Relaxed structures from a DFT study of Si on Se's site in ZnSe (F-43m)

They can include metastable forms and reference structures, such as a clean host or a free molecule. Learned potentials proposed many of the starting structures, and made any amorphous part.

A periodic cell (Se26SiZn27, charge -2), relaxed in r2SCAN:
54
Lattice="-8.4998 0 8.4998 0 8.4998 8.4998 -8.4998 8.4998 0" pbc="T T T"
Zn -5.661 2.845 2.834
Zn -8.514 5.7 2.848
Zn -11.306 8.491 2.842
Se -4.245 4.261 4.25
Se -7.07 7.082 4.25
Se -9.934 9.922 4.269
Zn -8.507 8.49 5.639
Zn -8.502 2.839 5.715
Zn -5.697 5.681 5.662
Zn -14.155 8.491 5.689
Zn -11.332 11.33 5.665
Se -7.048 4.252 7.081
Se -9.907 7.067 7.088
Se -4.241 7.085 7.074
Se -12.726 9.919 7.063
Se -7.082 9.916 7.072
Se -9.915 12.761 7.079
Zn -11.285 2.841 8.495
Zn -8.499 5.624 8.498
Zn -14.149 5.701 8.483
Zn -11.354 8.489 8.489
Zn -5.66 8.502 8.493
Zn -8.501 11.345 8.494
Zn -11.33 14.183 8.526
Zn -16.879 8.606 8.619
Zn -14.24 11.231 8.58
Se -9.919 4.255 9.948
Se -12.745 7.082 9.924
Se -7.08 7.07 9.917
Se -9.923 9.916 9.914
Se -4.237 9.914 9.918
Si -15.579 9.965 9.911
Se -12.739 12.756 9.891
Se -7.081 12.76 9.916
Se -9.919 15.58 9.907
Zn -14.286 8.607 11.207
Zn -11.333 5.684 11.3
Zn -8.503 8.502 11.336
Zn -16.915 11.234 11.251
Zn -11.375 11.342 11.34
Zn -14.162 14.128 11.334
Se -12.759 9.889 12.736
Se -12.751 15.569 12.747
Se -9.921 7.085 12.756
Se -7.079 9.914 12.758
Se -9.909 12.728 12.751
Se -15.607 12.756 12.755
Zn -14.157 11.342 14.119
Zn -11.332 8.559 14.163
Zn -16.967 14.184 14.167
Zn -11.331 14.156 14.166
Se -9.903 9.884 15.595
Se -12.748 12.729 15.586
Se -15.589 15.581 15.579

A periodic cell (Se26SiZn27), relaxed in r2SCAN:
54
Lattice="-8.4998 0 8.4998 0 8.4998 8.4998 -8.4998 8.4998 0" pbc="T T T"
Zn -2.785 0.012 2.798
Zn -2.833 5.655 2.835
Zn -5.73 8.514 2.816
Se -9.802 9.954 4.14
Se -4.243 4.205 4.247
Se -7.074 7.034 4.268
Zn -8.474 8.509 5.632
Zn -5.689 0.016 5.706
Zn -0.014 5.65 5.662
Zn -11.328 5.677 5.666
Zn -5.648 5.652 5.663
Zn -2.83 8.494 5.663
Zn -11.334 11.305 5.661
Se -7.137 4.289 7.06
Se -4.244 7.056 7.081
Se -9.949 7.155 7.062
Se -7.07 9.909 7.076
Se -9.918 12.701 7.076
Se -12.864 9.965 7.194
Zn -14.155 5.661 8.495
Zn -8.53 5.74 8.467
Zn -16.938 8.513 8.519
Zn -11.383 8.518 8.528
Zn -5.655 8.498 8.492
Zn -8.488 11.315 8.509
Zn -11.33 14.152 8.484
Zn -5.846 3.013 8.652
Se -9.913 4.271 9.868
Se -12.748 7.051 9.935
Se -7.077 7.09 9.916
Si -15.571 9.762 9.905
Se -9.923 9.909 9.927
Se -4.234 9.911 9.904
Se -7.082 12.738 9.916
Se -9.919 15.546 9.893
Se -12.74 12.778 9.964
Zn -8.339 3.009 11.211
Zn -8.502 8.498 11.337
Zn -5.675 11.316 11.319
Zn -8.508 14.162 11.335
Zn -5.624 5.743 11.365
Zn -11.35 11.307 11.362
Se -9.915 7.054 12.746
Se -12.741 9.864 12.757
Se -7.09 9.912 12.757
Se -9.928 12.742 12.754
Se -15.511 12.782 12.773
Se -12.71 15.656 12.779
Zn -14.12 11.306 14.164
Zn -8.534 11.312 14.172
Se -9.915 9.862 15.572
Se -12.728 12.742 15.58
Se -15.588 15.531 15.561
Zn -11.307 11.304 16.965

A periodic cell (Se26SiZn27, atomic moments summing to 1.1 μB), relaxed in r2SCAN:
54
Lattice="-8.4998 0 8.4998 0 8.4998 8.4998 -8.4998 8.4998 0" pbc="T T T"
Zn -0.013 2.825 2.835
Zn -8.488 5.701 2.828
Se -4.244 4.237 4.25
Se -7.056 7.09 4.252
Se -9.915 9.886 4.254
Zn -2.829 2.845 5.666
Zn -11.331 5.669 5.665
Zn -5.668 5.667 5.661
Zn -8.479 8.48 5.671
Zn -2.828 8.466 5.667
Se -7.09 4.242 7.076
Se -9.915 7.077 7.086
Se -4.249 7.061 7.092
Se -12.743 9.888 7.079
Se -7.079 9.911 7.085
Se -9.91 12.737 7.086
Zn -8.497 0.143 8.484
Zn -5.678 2.824 8.472
Zn -14.167 5.701 8.509
Zn -8.497 5.668 8.5
Zn -11.33 8.482 8.521
Zn -5.662 8.503 8.498
Zn -8.49 11.331 8.507
Zn -11.322 14.167 8.508
Se -9.914 4.236 9.91
Se -12.752 7.095 9.945
Se -7.08 7.075 9.915
Si -15.562 9.87 9.933
Se -9.913 9.912 9.917
Se -4.246 9.913 9.915
Se -12.755 12.726 9.916
Se -7.079 12.754 9.917
Se -9.9 15.604 9.894
Zn -11.336 5.667 11.324
Zn -5.668 5.662 11.327
Zn -8.499 8.502 11.331
Zn -2.834 8.485 11.314
Zn -14.168 8.625 11.346
Zn -11.328 11.333 11.345
Zn -5.668 11.334 11.326
Se -9.905 7.061 12.745
Se -7.081 9.912 12.746
Se -15.574 12.73 12.748
Se -9.91 12.768 12.734
Se -12.749 15.573 12.743
Se -12.701 9.918 12.796
Zn -8.512 11.342 14.15
Zn -5.679 8.484 14.156
Zn -14.149 11.333 14.173
Zn -16.989 14.168 14.172
Se -9.956 9.928 15.538
Se -12.758 12.768 15.59
Se -15.598 15.6 15.59
Zn -11.341 11.341 16.985

A periodic cell (Se26SiZn27, charge +2), relaxed in r2SCAN:
54
Lattice="-8.4998 0 8.4998 0 8.4998 8.4998 -8.4998 8.4998 0" pbc="T T T"
Zn -11.3 8.52 2.826
Zn -3.082 5.792 3.083
Zn -5.474 8.123 3.12
Zn -8.647 11.557 3.366
Se -4.229 4.084 4.275
Se -7.097 6.925 4.372
Se -9.892 9.835 4.384
Zn -3.032 8.391 5.466
Zn -5.668 0.066 5.732
Zn -5.615 5.46 5.74
Zn -11.354 5.692 5.672
Zn -8.445 8.442 5.794
Zn -11.304 11.284 5.826
Zn -5.639 11.305 5.752
Zn -8.466 14.21 5.75
Se -7.25 4.016 7.058
Se -9.934 7.042 7.147
Se -4.285 7.002 7.055
Se -7.049 9.891 7.135
Se -9.866 12.754 7.118
Se -12.789 9.957 7.252
Zn -2.882 11.181 8.378
Zn -8.436 5.677 8.456
Zn -2.665 5.826 8.471
Zn -11.296 8.524 8.532
Zn -5.644 8.454 8.516
Zn -8.483 11.321 8.529
Zn -5.743 14.126 8.471
Si -7.63 2.356 8.937
Zn -13.872 11.349 9.008
Se -9.48 3.736 9.721
Se -12.757 7.011 9.888
Se -7.073 7.034 9.919
Se -9.904 9.908 9.946
Se -4.239 9.883 9.918
Se -7.088 12.739 9.934
Se -9.779 15.771 9.872
Se -12.548 12.99 10.005
Zn -8.489 8.473 11.302
Zn -5.713 11.272 11.294
Zn -11.292 11.366 11.311
Zn -8.52 14.204 11.263
Zn -14.103 14.274 11.388
Se -12.875 9.957 12.608
Se -9.897 7.001 12.709
Se -7.098 9.871 12.737
Se -9.958 12.831 12.697
Se -12.718 15.68 12.813
Se -15.465 12.829 12.863
Zn -8.678 11.258 13.973
Se -10.168 9.831 15.276
Se -12.728 12.758 15.615
Se -15.59 15.652 15.628
Zn -8.562 8.757 16.783

A periodic cell (Se26SiZn27, charge +4), relaxed in r2SCAN:
54
Lattice="-8.4998 0 8.4998 0 8.4998 8.4998 -8.4998 8.4998 0" pbc="T T T"
Zn -2.954 5.803 3.038
Zn -5.329 8.19 3.176
Zn -0.256 3.087 3.289
Se -4.208 4.17 4.285
Se -7.098 7.053 4.286
Se -9.921 9.835 4.308
Zn -5.495 5.775 5.565
Zn -2.889 8.327 5.59
Zn -11.34 5.676 5.674
Zn -8.458 8.506 5.752
Zn -11.292 11.283 5.752
Zn -5.661 11.278 5.764
Zn -8.438 14.09 5.758
Se -7.16 4.215 7.098
Se -9.944 7.09 7.079
Se -12.749 9.846 7.109
Se -7.062 9.883 7.136
Se -9.892 12.707 7.136
Se -4.201 7.043 7.165
Zn -5.344 3.056 8.287
Zn -0.252 8.104 8.262
Zn -8.477 5.88 8.503
Zn -11.277 8.518 8.546
Zn -5.664 8.495 8.531
Zn -8.48 11.301 8.536
Zn -3.036 11.32 8.528
Zn -11.289 14.095 8.568
Zn -5.678 14.093 8.557
Si -8.19 2.593 8.7
Se -9.772 4.103 9.814
Se -12.715 7.039 9.91
Se -9.889 9.889 9.946
Se -7.072 12.707 9.944
Se -7.043 7.077 9.964
Se -4.258 9.875 9.96
Se -12.746 12.72 10.003
Se -9.917 15.551 9.997
Zn -8.481 8.501 11.328
Zn -11.275 11.288 11.333
Zn -5.669 11.32 11.332
Zn -8.455 14.112 11.326
Zn -2.866 8.493 11.359
Zn -14.152 14.195 11.371
Se -7.049 9.875 12.739
Se -9.946 12.778 12.732
Se -9.815 7.024 12.799
Se -12.684 9.923 12.826
Se -15.491 12.724 12.811
Se -12.742 15.574 12.776
Zn -8.483 11.345 13.926
Zn -5.663 8.49 14.145
Se -12.751 12.764 15.586
Se -15.51 15.549 15.612
Se -9.814 10.019 15.669

A periodic cell (Se26SiZn27, charge -1, atomic moments summing to 0.6 μB), relaxed in r2SCAN:
54
Lattice="-8.4998 0 8.4998 0 8.4998 8.4998 -8.4998 8.4998 0" pbc="T T T"
Zn -8.512 5.681 2.841
Zn -11.297 8.503 2.823
Se -9.87 9.943 4.207
Se -4.244 4.235 4.251
Se -7.077 7.057 4.262
Zn -8.495 8.502 5.637
Zn -11.33 5.664 5.667
Zn -5.672 5.668 5.664
Zn -14.168 8.502 5.693
Zn -11.333 11.306 5.662
Se -7.099 4.269 7.069
Se -9.925 7.104 7.074
Se -4.246 7.073 7.08
Se -12.79 9.943 7.125
Se -7.078 9.914 7.076
Se -9.919 12.732 7.078
Zn -11.3 2.821 8.48
Zn -14.151 5.68 8.489
Zn -8.515 5.683 8.485
Zn -11.364 8.502 8.506
Zn -5.66 8.504 8.494
Zn -8.495 11.334 8.502
Zn -11.333 14.167 8.507
Zn -5.794 2.883 8.612
Zn -16.91 8.552 8.561
Se -9.918 4.261 9.905
Se -12.743 7.065 9.927
Se -7.079 7.083 9.916
Si -15.583 9.855 9.915
Se -9.921 9.914 9.919
Se -4.238 9.913 9.913
Se -12.74 12.763 9.932
Se -7.081 12.751 9.916
Se -9.921 15.563 9.902
Zn -8.363 2.883 11.22
Zn -11.332 5.669 11.318
Zn -8.502 8.502 11.336
Zn -14.252 8.554 11.268
Zn -5.668 11.334 11.327
Zn -14.145 14.188 11.348
Zn -11.357 11.321 11.354
Se -9.917 7.073 12.75
Se -12.748 9.877 12.75
Se -7.083 9.914 12.756
Se -9.919 12.736 12.754
Se -15.556 12.77 12.765
Se -12.729 15.606 12.761
Zn -14.139 11.322 14.144
Zn -11.331 8.526 14.166
Zn -8.52 11.321 14.19
Zn -16.993 14.167 14.163
Se -9.911 9.875 15.583
Se -12.737 12.735 15.581
Se -15.584 15.554 15.565

A periodic cell (Se26SiZn27, charge +1, atomic moments summing to 0.6 μB), relaxed in r2SCAN:
54
Lattice="-8.4998 0 8.4998 0 8.4998 8.4998 -8.4998 8.4998 0" pbc="T T T"
Zn -2.666 2.676 0.023
Zn -5.7 5.711 0.034
Zn -8.52 5.713 2.828
Zn -11.289 8.46 2.869
Zn -3.344 6.169 3.059
Zn -8.075 10.948 3.377
Se -4.238 4.249 4.17
Se -7.145 7.17 4.239
Se -9.903 9.782 4.428
Zn -5.651 5.736 5.546
Zn -2.924 8.472 5.553
Zn -2.807 2.877 5.656
Zn -0.05 5.642 5.659
Zn -11.297 5.645 5.758
Zn -8.512 8.372 5.887
Zn -5.535 11.358 5.893
Se -7.048 4.268 6.887
Se -12.737 9.9 7.033
Se -4.268 7.079 7.05
Se -9.926 12.747 7.102
Se -7.059 9.891 7.171
Se -9.913 6.95 7.308
Zn -5.634 2.905 8.334
Zn -8.331 5.508 8.538
Zn -2.849 5.695 8.475
Zn -11.37 8.524 8.547
Zn -8.504 11.331 8.523
Zn -5.635 8.473 8.554
Si -16.006 10.275 9.525
Se -9.197 3.526 9.869
Se -13.087 7.413 9.934
Se -9.943 9.932 9.932
Se -12.775 12.735 9.882
Se -7.106 12.772 9.921
Se -9.905 15.61 9.867
Se -7.049 7.02 9.964
Se -4.182 9.88 9.952
Zn -8.504 8.502 11.275
Zn -5.676 11.326 11.257
Zn -11.371 11.356 11.344
Zn -14.645 9.02 11.356
Zn -14.116 14.14 11.379
Se -9.931 7.057 12.678
Se -7.059 9.888 12.682
Se -9.941 12.784 12.725
Se -12.834 9.978 12.753
Se -12.69 15.536 12.799
Se -15.44 12.757 12.941
Zn -8.506 11.319 14.037
Zn -5.662 8.487 14.116
Se -9.968 9.862 15.365
Se -15.591 15.563 15.519
Se -12.617 12.759 15.805
Zn -8.557 8.499 16.808

A periodic cell (Se26SiZn27, charge +3, atomic moments summing to 0.5 μB), relaxed in r2SCAN:
54
Lattice="-8.4998 0 8.4998 0 8.4998 8.4998 -8.4998 8.4998 0" pbc="T T T"
Zn -2.831 0.013 2.83
Zn -3.091 5.849 3.093
Zn -5.446 8.168 3.156
Zn -8.687 11.56 3.382
Se -4.225 4.114 4.263
Se -7.111 6.97 4.353
Se -9.911 9.824 4.368
Zn -2.951 8.375 5.533
Zn -5.55 5.596 5.65
Zn -5.676 0.02 5.663
Zn -8.458 8.461 5.802
Zn -11.291 11.301 5.786
Zn -5.646 11.299 5.777
Zn -8.469 14.177 5.759
Se -7.197 4.091 7.059
Se -9.948 7.049 7.136
Se -4.26 7.02 7.098
Se -12.758 9.888 7.15
Se -7.064 9.894 7.147
Se -9.888 12.749 7.129
Zn -2.924 11.202 8.403
Zn -8.44 5.755 8.472
Zn -5.652 8.478 8.523
Zn -8.493 11.324 8.533
Zn -5.733 14.123 8.499
Zn -11.212 14.261 8.517
Zn -11.292 8.518 8.55
Zn -13.841 11.471 8.562
Si -7.739 2.448 8.857
Se -9.504 3.788 9.718
Se -12.776 7.045 9.896
Se -7.068 7.06 9.934
Se -9.913 9.912 9.942
Se -4.246 9.892 9.931
Se -7.091 12.738 9.935
Se -9.808 15.725 9.906
Se -12.642 12.879 9.994
Zn -8.501 8.492 11.302
Zn -11.311 11.33 11.326
Zn -5.712 11.293 11.294
Zn -8.505 14.177 11.283
Zn -5.641 5.745 11.375
Se -9.871 7.005 12.728
Se -12.813 9.943 12.708
Se -7.09 9.876 12.729
Se -9.963 12.813 12.703
Se -12.726 15.627 12.783
Se -15.471 12.798 12.86
Zn -8.637 11.264 13.954
Zn -11.357 14.179 14.174
Se -10.09 9.868 15.355
Se -12.735 12.767 15.622
Se -15.569 15.637 15.619
Zn -8.596 8.594 16.787

A periodic cell (Se26SiZn27, charge +4), relaxed in r2SCAN:
54
Lattice="-8.4998 0 8.4998 0 8.4998 8.4998 -8.4998 8.4998 0" pbc="T T T"
Si -8.335 8.656 2.42
Zn -5.163 8.209 3.123
Se -7.216 7.199 4.015
Se -9.764 9.789 4.017
Se -4.218 4.267 4.113
Zn -5.473 5.558 5.72
Zn -11.323 5.671 5.658
Zn -2.999 3.055 5.783
Zn -8.482 8.527 5.802
Se -7.089 4.302 6.999
Se -4.218 7.138 7.026
Se -12.711 9.895 7.036
Se -9.842 12.744 7.035
Se -9.912 7.084 7.052
Se -7.045 9.923 7.064
Zn -5.365 3.152 8.174
Zn -2.923 5.559 8.328
Zn -0.079 8.398 8.359
Zn -8.443 5.758 8.467
Zn -11.246 8.547 8.489
Zn -5.677 8.499 8.483
Zn -8.486 11.292 8.482
Zn -5.648 14.126 8.485
Se -9.89 4.282 9.801
Se -12.695 7.071 9.826
Se -4.261 9.934 9.85
Se -7.056 7.098 9.893
Se -9.874 9.913 9.904
Se -7.049 12.698 9.858
Se -12.717 12.755 9.933
Se -9.963 15.513 9.996
Zn -11.235 5.729 11.248
Zn -5.665 5.728 11.293
Zn -8.47 8.505 11.307
Zn -3.09 8.471 11.295
Zn -11.269 11.307 11.293
Zn -5.689 11.288 11.296
Zn -8.538 13.878 11.27
Zn -8.73 3.312 11.576
Se -9.868 7.089 12.729
Se -7.069 9.908 12.721
Se -12.673 9.968 12.791
Se -9.931 12.698 12.787
Se -15.489 12.79 12.782
Se -12.778 15.56 12.791
Zn -5.702 8.526 14.13
Zn -8.457 11.294 14.12
Zn -8.435 5.749 14.153
Zn -11.205 8.538 14.154
Zn -14.133 11.339 14.201
Se -9.857 9.953 15.62
Se -12.723 12.76 15.57
Se -15.53 15.601 15.627
Zn -11.35 11.341 16.966

A periodic cell (Se26SiZn27, charge +3, atomic moments summing to 0.5 μB), relaxed in r2SCAN:
54
Lattice="-8.4998 0 8.4998 0 8.4998 8.4998 -8.4998 8.4998 0" pbc="T T T"
Zn -2.828 0.027 2.81
Zn -3.014 5.778 3.044
Zn -5.405 8.148 3.119
Zn -8.651 11.581 3.321
Se -4.225 4.113 4.256
Se -7.107 6.982 4.305
Se -9.887 9.847 4.319
Zn -2.959 8.392 5.519
Zn -5.514 5.666 5.577
Zn -5.672 0.038 5.657
Zn -5.657 11.311 5.726
Zn -8.446 8.479 5.758
Zn -11.271 11.3 5.761
Zn -8.469 14.219 5.759
Se -7.204 4.048 7.12
Se -4.259 7.028 7.088
Se -9.928 7.063 7.093
Se -12.743 9.892 7.143
Se -7.058 9.906 7.112
Se -9.881 12.76 7.108
Zn -2.967 11.231 8.366
Zn -8.451 5.773 8.47
Zn -11.272 8.514 8.534
Zn -5.664 8.487 8.501
Zn -8.486 11.331 8.506
Zn -13.83 11.528 8.491
Zn -5.73 14.149 8.475
Zn -11.212 14.258 8.502
Si -7.823 2.504 8.955
Se -9.628 3.895 9.735
Se -12.724 7.014 9.879
Se -7.061 7.067 9.922
Se -9.895 9.916 9.924
Se -4.253 9.896 9.906
Se -7.083 12.746 9.907
Se -9.818 15.726 9.89
Se -12.639 12.878 9.984
Zn -8.495 8.495 11.297
Zn -11.293 11.331 11.306
Zn -5.711 11.3 11.275
Zn -8.507 14.173 11.251
Zn -5.622 5.76 11.364
Se -9.877 7.021 12.721
Se -12.812 9.947 12.674
Se -7.085 9.889 12.716
Se -9.943 12.81 12.69
Se -15.479 12.837 12.845
Se -12.719 15.649 12.772
Zn -8.636 11.254 13.962
Zn -11.344 14.189 14.144
Se -10.11 9.884 15.35
Se -12.757 12.79 15.571
Se -15.574 15.682 15.632
Zn -8.612 8.648 16.811

A periodic cell (Se26SiZn27, charge +3, atomic moments summing to 0.5 μB), relaxed in r2SCAN:
54
Lattice="-8.4998 0 8.4998 0 8.4998 8.4998 -8.4998 8.4998 0" pbc="T T T"
Zn -5.55 5.526 0.156
Zn -2.924 0.055 2.881
Zn -5.681 2.837 2.887
Zn -8.499 5.682 2.86
Zn -2.734 5.564 2.981
Zn -0.311 3.133 3.247
Se -7.098 7.193 4.153
Se -4.289 4.242 4.343
Se -9.996 9.902 4.385
Zn -5.712 5.804 5.616
Zn -2.978 8.534 5.642
Zn -2.793 2.977 5.719
Zn -0.206 5.561 5.658
Zn -11.34 5.674 5.706
Zn -8.456 8.513 5.716
Zn -5.678 11.287 5.733
Se -7.186 4.365 6.998
Se -9.897 7.077 7.078
Se -4.306 7.114 7.109
Se -7.1 9.921 7.134
Se -12.85 9.809 7.341
Se -9.946 12.765 7.256
Zn -5.59 3.269 8.303
Zn -0.477 8.376 8.277
Zn -5.701 8.52 8.547
Zn -8.513 5.725 8.554
Zn -2.934 5.747 8.569
Zn -11.168 8.401 8.636
Zn -8.47 11.305 8.587
Zn -2.907 11.342 8.561
Si -14.756 9.174 8.841
Se -9.878 4.197 9.932
Se -12.567 6.922 9.99
Se -7.116 7.105 9.962
Se -9.91 9.928 9.999
Se -4.295 9.931 9.961
Se -7.093 12.744 9.986
Se -12.807 12.782 10.006
Se -9.978 15.613 10
Zn -14.057 8.424 11.209
Zn -5.728 5.751 11.38
Zn -8.498 8.51 11.386
Zn -11.347 11.338 11.372
Se -12.849 9.931 12.681
Se -9.959 12.795 12.736
Se -9.923 7.124 12.844
Se -7.111 9.936 12.8
Se -12.767 15.584 12.806
Se -15.574 12.808 12.887
Zn -5.667 8.55 14.093
Zn -8.551 11.38 14.12
Se -10.045 10.012 15.505
Se -12.757 12.736 15.59
Se -15.412 15.799 15.935

A periodic cell (Se26SiZn27, charge +2), relaxed in r2SCAN:
54
Lattice="-8.4998 0 8.4998 0 8.4998 8.4998 -8.4998 8.4998 0" pbc="T T T"
Zn -8.483 5.72 2.789
Zn -2.774 5.511 2.872
Zn -0.221 3.06 3.085
Se -7.067 7.163 4.17
Se -4.312 4.184 4.282
Se -9.922 9.857 4.271
Zn -2.611 3.059 5.467
Zn -5.701 5.763 5.6
Zn -2.861 8.411 5.601
Zn -8.447 8.477 5.704
Zn -5.624 11.251 5.669
Zn -8.525 14.07 5.695
Se -7.188 4.341 6.983
Se -9.959 7.115 7.071
Se -4.26 7.058 7.073
Se -7.068 9.896 7.091
Se -9.936 12.693 7.173
Se -13.242 9.688 7.601
Zn -5.425 3.452 8.23
Zn -2.863 11.27 8.448
Zn -8.533 5.743 8.501
Zn -2.785 5.779 8.523
Zn -5.667 8.482 8.495
Zn -8.472 11.264 8.542
Zn -5.625 14.029 8.504
Zn -11.309 8.379 8.655
Si -14.975 9.278 9.221
Se -9.876 4.157 9.844
Se -7.092 7.078 9.92
Se -9.922 9.877 9.946
Se -4.267 9.904 9.899
Se -7.098 12.71 9.935
Se -9.851 15.696 9.881
Se -12.677 6.86 9.966
Se -12.681 12.847 10
Zn -14.052 8.517 11.25
Zn -2.875 8.5 11.283
Zn -5.702 11.276 11.315
Zn -5.678 5.755 11.37
Zn -8.518 8.456 11.353
Zn -11.293 11.313 11.357
Se -12.717 9.875 12.717
Se -9.913 12.811 12.702
Se -9.898 6.973 12.755
Se -7.109 9.881 12.756
Se -15.522 12.708 12.762
Se -12.745 15.633 12.79
Zn -8.553 11.331 14.077
Zn -5.806 8.413 14.154
Zn -11.339 14.166 14.157
Se -9.993 9.914 15.445
Se -12.726 12.7 15.539
Se -15.592 15.435 15.613
Zn -8.553 8.65 16.836

A periodic cell (Se26SiZn27, charge +2), relaxed in r2SCAN:
54
Lattice="-8.4998 0 8.4998 0 8.4998 8.4998 -8.4998 8.4998 0" pbc="T T T"
Zn -11.241 8.575 2.831
Zn -2.785 5.504 2.911
Zn -5.377 8.078 3.07
Se -9.732 9.961 4.218
Se -4.213 4.076 4.274
Se -7.095 6.958 4.295
Zn -5.479 5.668 5.549
Zn -3.032 8.389 5.471
Zn -11.324 5.694 5.655
Zn -14.156 8.537 5.712
Zn -8.445 8.513 5.706
Zn -11.192 11.283 5.72
Zn -5.674 11.343 5.709
Zn -8.504 14.298 5.814
Se -4.273 7.001 7.101
Se -9.864 7.058 7.078
Se -7.042 9.9 7.108
Se -9.869 12.753 7.132
Se -12.669 9.879 7.169
Se -7.239 3.864 7.351
Zn -2.985 11.245 8.344
Zn -5.674 8.465 8.518
Zn -8.466 11.316 8.518
Zn -13.757 11.52 8.529
Zn -11.216 14.238 8.524
Zn -5.73 14.178 8.476
Zn -8.521 5.691 8.551
Zn -11.23 8.458 8.552
Si -7.895 2.381 9.253
Se -9.855 3.99 9.777
Se -12.636 6.917 9.903
Se -7.064 7.036 9.938
Se -9.867 9.89 9.948
Se -4.247 9.873 9.909
Se -7.061 12.731 9.916
Se -9.825 15.696 9.893
Se -12.608 12.879 10.044
Zn -8.516 14.145 11.25
Zn -8.481 8.456 11.345
Zn -11.261 11.306 11.345
Zn -5.696 11.268 11.293
Zn -14.085 14.296 11.421
Zn -16.622 11.449 11.56
Se -12.887 9.944 12.617
Se -9.927 7.003 12.722
Se -9.904 12.778 12.741
Se -7.078 9.875 12.755
Se -12.66 15.705 12.795
Se -15.474 12.959 12.93
Zn -8.636 11.199 14.068
Se -10.208 9.841 15.317
Se -12.779 12.808 15.553
Se -15.603 15.743 15.695
Zn -8.66 8.779 16.874

A periodic cell (Se26SiZn27, charge +2, atomic moments summing to 1 μB), relaxed in r2SCAN:
54
Lattice="-8.4998 0 8.4998 0 8.4998 8.4998 -8.4998 8.4998 0" pbc="T T T"
Zn -2.824 5.572 2.866
Zn -0.268 3.106 3.084
Se -7.086 7.138 4.173
Se -4.33 4.209 4.252
Se -9.942 9.871 4.268
Zn -2.695 3.029 5.51
Zn -5.663 5.766 5.621
Zn -8.546 14.064 5.638
Zn -8.459 8.496 5.692
Zn -5.64 11.258 5.665
Se -7.171 4.377 6.99
Se -9.956 7.116 7.052
Se -4.238 7.098 7.069
Se -7.073 9.897 7.089
Se -9.931 12.703 7.147
Se -13.117 9.731 7.445
Zn -5.689 3.344 8.516
Zn -8.535 5.758 8.49
Zn -2.79 5.764 8.489
Zn -5.67 8.483 8.495
Zn -8.497 11.262 8.525
Zn -2.842 11.257 8.462
Zn -5.664 14.019 8.484
Zn -11.318 8.419 8.588
Si -14.84 9.546 9.17
Se -9.925 4.22 9.842
Se -12.719 6.904 9.897
Se -7.093 7.089 9.918
Se -9.934 9.88 9.938
Se -4.263 9.898 9.898
Se -7.105 12.69 9.926
Se -9.843 15.638 9.916
Se -12.66 12.875 10
Zn -14.038 8.414 11.294
Zn -8.521 8.466 11.345
Zn -2.867 8.497 11.283
Zn -11.307 11.32 11.349
Zn -5.705 11.263 11.315
Zn -8.489 14.151 11.317
Zn -5.667 5.756 11.357
Se -9.921 7.007 12.744
Se -12.729 9.883 12.715
Se -15.519 12.711 12.742
Se -9.909 12.762 12.741
Se -7.112 9.879 12.759
Se -12.728 15.615 12.779
Zn -5.766 8.417 14.143
Zn -11.306 8.474 14.139
Zn -8.52 11.318 14.136
Zn -11.337 14.151 14.158
Se -12.721 12.682 15.545
Se -15.577 15.396 15.534
Se -9.881 9.881 15.563
Zn -8.459 8.408 16.865

A periodic cell (Se26SiZn27, charge +1, atomic moments summing to 0.6 μB), relaxed in r2SCAN:
54
Lattice="-8.4998 0 8.4998 0 8.4998 8.4998 -8.4998 8.4998 0" pbc="T T T"
Zn -5.683 5.685 0.021
Zn -2.855 5.664 2.856
Se -9.888 9.879 4.23
Se -4.261 4.221 4.261
Se -7.096 7.072 4.263
Zn -2.82 2.837 5.656
Zn -5.676 5.658 5.662
Zn -2.845 8.433 5.685
Zn -8.489 8.483 5.7
Zn -5.652 11.318 5.705
Zn -8.519 14.167 5.697
Se -7.147 4.234 7.076
Se -4.273 7.04 7.107
Se -9.927 7.075 7.096
Se -12.743 9.855 7.082
Se -7.086 9.905 7.099
Se -9.923 12.721 7.101
Zn -5.433 3.08 8.251
Zn -8.531 0.092 8.445
Zn -8.519 5.691 8.533
Zn -5.672 8.5 8.508
Zn -8.492 11.326 8.518
Zn -2.856 11.325 8.5
Zn -11.334 14.157 8.508
Zn -11.313 8.474 8.556
Se -9.937 4.245 9.913
Se -12.762 7.084 9.949
Se -7.083 7.079 9.926
Se -9.908 9.906 9.934
Se -4.259 9.906 9.923
Se -7.091 12.75 9.926
Se -9.918 15.583 9.916
Se -12.749 12.724 9.976
Si -15.795 9.654 10.15
Zn -8.509 8.485 11.345
Zn -2.857 8.485 11.321
Zn -5.682 11.328 11.325
Zn -8.51 14.164 11.339
Zn -8.519 2.925 11.368
Zn -5.693 5.688 11.358
Zn -14.121 8.565 11.39
Zn -11.308 11.29 11.378
Se -7.094 9.906 12.745
Se -9.917 7.053 12.758
Se -12.711 9.901 12.819
Se -15.565 12.746 12.79
Se -9.928 12.757 12.758
Se -12.75 15.574 12.761
Zn -5.711 8.475 14.144
Zn -8.541 11.294 14.137
Zn -11.348 14.158 14.188
Se -9.978 9.907 15.545
Se -12.765 12.76 15.61
Se -15.603 15.588 15.598
